C7H8As2O2 (Cc)

C7H8As2O2 was modelled from C7H8N2O2 (Cc) by replacing N by As.

Method
We optimised the atoms and lattice with plane-wave HSE06+D3 in VASP, keeping the symmetry. For comparison we relaxed it with r2SCAN+D3(BJ) (our DFT code).

Computing times, on virtual CPUs of a shared Intel Xeon server
Method | k-points | One run
HSE06+D3 (VASP) | 2×2×3 | not given
r2SCAN+D3(BJ) (our DFT code) | 3×3×4 | 3.9 min on 2 CPUs
r2SCAN+rVV10 (VASP) | 3×3×4 | not given
HSEsol (VASP) | 2×2×2 | not given
One run is the wall time to compute the 38-atom cell from scratch, at fixed geometry with those k-points, plus any analysis of its bands, orbitals and charges, which differs between methods. Semilocal runs correct the energies, forces and stresses of HSE06+D3 (VASP) for a coarse k-mesh, and a single run's time leaves them out.

An atom moved by 2.3 Å as the cell relaxed, so its bonds may not be those that it was built with. The cell's proportions changed by 85% as it relaxed. The formation energy's elemental references include diamond-cubic C. HSE06+D3 (VASP): In tests on layered crystals, this functional mostly had a layer's own lattice within 1%, but put the layers 2 to 3% too far apart. The HSE06+D3 k-mesh is coarse, which can put its gap about 0.05 eV off.

Structure
data_C7H8As2O2
_symmetry_space_group_name_H-M 'Cc'
_symmetry_Int_Tables_number 9
_cell_length_a 10.314
_cell_length_b 13.336
_cell_length_c 6.185
_cell_angle_alpha 90
_cell_angle_beta 102.12
_cell_angle_gamma 90
loop_
_atom_site_label
_atom_site_fract_x
_atom_site_fract_y
_atom_site_fract_z
H1 0.4659 0.1435 0.7555
H2 0.0711 0.6684 0.2905
H3 0.3345 0.212 0.2102
H4 0.0993 0.2058 0.1424
H5 0.0366 0.0706 0.2989
H6 0.2216 0.1755 0.5249
H7 0.1054 0.1078 0.6404
H8 0.2331 0.1779 0.809
C1 0.265 0.0593 0.18
C2 0.3019 0.0418 0.6944
C3 0.4363 0.0655 0.7432
C4 0.0315 0.5089 0.2763
C5 0.4969 0.1097 0.2636
C6 0.3631 0.1336 0.2154
C7 0.2091 0.1292 0.6641
As1 0.0765 0.0959 0.0844
As2 0.2068 0.456 0.3423
O1 0.2226 0.3352 0.3596
O2 0.2828 0.4942 0.1143

Properties
Property | Method and value
Band gap (eV) | HSE06+D3 gives 1.57, r2SCAN+D3(BJ) gives 1.04
Formation energy (eV/atom) | r2SCAN+D3(BJ) gives −0.117
Volume per atom (Å³) | HSE06+D3 gives 10.94, r2SCAN+D3(BJ) gives 10.75
Harmonic-mean electron mass (m_e) | HSE06+D3 gives 0.727, r2SCAN+D3(BJ) gives 0.771

In HSE06+D3 the gap is direct; the valence edge is mainly C p and As p. rVV10 in our DFT code disagrees on the band gap, giving 0.55 eV. Local-orbital PBEsol+D3(BJ) in the program GPAW disagrees on the band gap, giving 0.63 eV. The machine-learned potential MACE-MPA-0+D3(BJ) has no result, as it relaxes the crystal to another structure.